Relaxed structures: TiTaSiGe

Biaxial strain was applied to TiTaSiGe in the (010) plane. Positive strain is tensile. Indices refer to the conventional cell of the ordered crystal (Pmm2). The atoms and the rest of the lattice relaxed, so that the only stress is the imposed one.

TiTaSiGe (Pmm2), -1.6% biaxial strain in the (010) plane, relaxed in PBEsol (VASP):
{"group": "Pmm2", "cell": {"a": 3.458, "b": 7.735, "c": 4.559}, "sites": [["Ge", "1b", 0, 0.5, 0.4338], ["Ge", "1c", 0.5, 0, 0.9365], ["Si", "1a", 0, 0, 0.3795], ["Si", "1d", 0.5, 0.5, 0.9148], ["Ta", "2h", 0.5, 0.2377, 0.4836], ["Ti", "2g", 0, 0.2618, 0.9811]]}

TiTaSiGe (Pmm2), -0.8% biaxial strain in the (010) plane, relaxed in PBEsol (VASP):
{"group": "Pmm2", "cell": {"a": 3.486, "b": 7.676, "c": 4.597}, "sites": [["Ge", "1b", 0, 0.5, 0.4356], ["Ge", "1c", 0.5, 0, 0.9375], ["Si", "1a", 0, 0, 0.3785], ["Si", "1d", 0.5, 0.5, 0.9148], ["Ta", "2h", 0.5, 0.2371, 0.4834], ["Ti", "2g", 0, 0.2621, 0.9804]]}

TiTaSiGe (Pmm2), +0.8% biaxial strain in the (010) plane, relaxed in PBEsol (VASP):
{"group": "Pmm2", "cell": {"a": 3.542, "b": 7.553, "c": 4.671}, "sites": [["Ge", "1b", 0, 0.5, 0.4404], ["Ge", "1c", 0.5, 0, 0.939], ["Si", "1a", 0, 0, 0.3777], ["Si", "1d", 0.5, 0.5, 0.9175], ["Ta", "2h", 0.5, 0.2368, 0.4816], ["Ti", "2g", 0, 0.2622, 0.9781]]}

TiTaSiGe (Pmm2), +1.6% biaxial strain in the (010) plane, relaxed in PBEsol (VASP):
{"group": "Pmm2", "cell": {"a": 3.57, "b": 7.497, "c": 4.708}, "sites": [["Ge", "1b", 0, 0.5, 0.4422], ["Ge", "1c", 0.5, 0, 0.9395], ["Si", "1a", 0, 0, 0.3776], ["Si", "1d", 0.5, 0.5, 0.9183], ["Ta", "2h", 0.5, 0.2368, 0.481], ["Ti", "2g", 0, 0.2622, 0.9773]]}

TiTaSiGe (Pmm2), +1.6% biaxial strain in the (010) plane, other dimensions held, relaxed in PBEsol (VASP):
{"group": "Pmm2", "cell": {"a": 3.57, "b": 7.615, "c": 4.708}, "sites": [["Ge", "1b", 0, 0.5, 0.4359], ["Ge", "1c", 0.5, 0, 0.9409], ["Si", "1a", 0, 0, 0.3779], ["Si", "1d", 0.5, 0.5, 0.906], ["Ta", "2h", 0.5, 0.2355, 0.485], ["Ti", "2g", 0, 0.2628, 0.9816]]}
